Crystal record: Na2PtZn (P4/mmm)

Na2PtZn was built from Li2PtZn (P4/mmm; itself made from AuCd by substitution) by replacing Li by Na.

How was it computed?
We optimised the atoms and lattice with plane-wave PBEsol in VASP, keeping the symmetry. For comparison we relaxed it with the machine-learned potential SevenNet-l3i5.

Computing times, on virtual CPUs of a shared server
Method | k-points | One run
PBEsol (VASP) | 10×10×6 | 52 s on 1 CPU
SevenNet-l3i5 | n/a | under 1 s on 1 CPU
One run is the wall time to compute the 4-atom cell from scratch, at fixed geometry with those k-points, plus any analysis of its bands, orbitals and charges, which differs between methods.

A machine-learned potential finds that this structure, once disturbed, distorts and gains at least 132 meV per atom. The density of states is a broadened average over interpolated bands, and can be 20% or more from the value at the Fermi level itself. In a related crystal, the mean Fermi velocity still moved on a denser k-mesh. The Fermi velocity is from interpolated bands, which at times puts it 10 to 20% too low.

What does the calculation predict?
Property | Method and value
Formation energy (eV/atom) | PBEsol gives 0.079, SevenNet-l3i5 gives −0.044
Volume per atom (Å³) | PBEsol gives 19.09, SevenNet-l3i5 gives 19.92
Density of states at E_F (states/eV per atom) | PBEsol gives 0.26
Mean Fermi velocity (10⁵ m/s) | PBEsol gives 8.6

It has no band gap in PBEsol.

What is known of its stability?
At 0 K, SevenNet-l3i5 finds almost no stiffness against one strain. In PBEsol it is unstable against its elements.

Where are the atoms?
{"space_group": "P4/mmm (No. 123)", "abc_angstrom": [3.851, 3.851, 5.148], "angles": [90, 90, 90], "sites": [["Na", "2g", 0, 0, 0.2363], ["Zn", "1d", 0.5, 0.5, 0.5], ["Pt", "1c", 0.5, 0.5, 0]]}